Relaxed structures: FeAl2O4

A uniaxial stress strained FeAl2O4 along [110]. Positive strain is tensile. The atoms and the rest of the lattice relaxed, so that the only stress is the imposed one.

FeAl2O4 (Fd-3m), -2% uniaxial strain along [110], spin-polarized, relaxed in PBE (VASP):
{"group": "Imma", "cell": {"a": 5.688, "b": 5.799, "c": 8.318}, "sites": [["Al", "4b", 0, 0, 0.5], ["Al", "4d", 0.25, 0.25, 0.75], ["Fe", "4e", 0, 0.25, 0.1283], ["O", "8h", 0, 0.0289, 0.7327], ["O", "8i", 0.2231, 0.25, 0.5164]]}

FeAl2O4 (Fd-3m), -1% uniaxial strain along [110], spin-polarized, relaxed in PBE (VASP):
{"group": "Imma", "cell": {"a": 5.746, "b": 5.801, "c": 8.263}, "sites": [["Al", "4b", 0, 0, 0.5], ["Al", "4d", 0.25, 0.25, 0.75], ["Fe", "4e", 0, 0.25, 0.1267], ["O", "8h", 0, 0.0295, 0.7338], ["O", "8i", 0.2215, 0.25, 0.5157]]}

FeAl2O4 (Fd-3m), +1% uniaxial strain along [110], spin-polarized, relaxed in PBE (VASP):
{"group": "Imma", "cell": {"a": 5.807, "b": 5.862, "c": 8.151}, "sites": [["Al", "4b", 0, 0, 0.5], ["Al", "4d", 0.25, 0.25, 0.75], ["Fe", "4e", 0, 0.25, 0.1267], ["O", "8h", 0, 0.0316, 0.7357], ["O", "8i", 0.2194, 0.25, 0.5138]]}

FeAl2O4 (Fd-3m), +2% uniaxial strain along [110], spin-polarized, relaxed in PBE (VASP):
{"group": "Imma", "cell": {"a": 5.81, "b": 5.92, "c": 8.093}, "sites": [["Al", "4b", 0, 0, 0.5], ["Al", "4d", 0.25, 0.25, 0.75], ["Fe", "4e", 0, 0.25, 0.1285], ["O", "8h", 0, 0.033, 0.7365], ["O", "8i", 0.2188, 0.25, 0.5126]]}

FeAl2O4 (Fd-3m), +2% uniaxial strain along [110], other dimensions held, spin-polarized, relaxed in PBE (VASP):
{"group": "Imma", "cell": {"a": 5.804, "b": 5.92, "c": 8.208}, "sites": [["Al", "4b", 0, 0, 0.5], ["Al", "4d", 0.25, 0.25, 0.75], ["Fe", "4e", 0, 0.25, 0.1284], ["O", "8h", 0, 0.0321, 0.7351], ["O", "8i", 0.2199, 0.25, 0.5139]]}
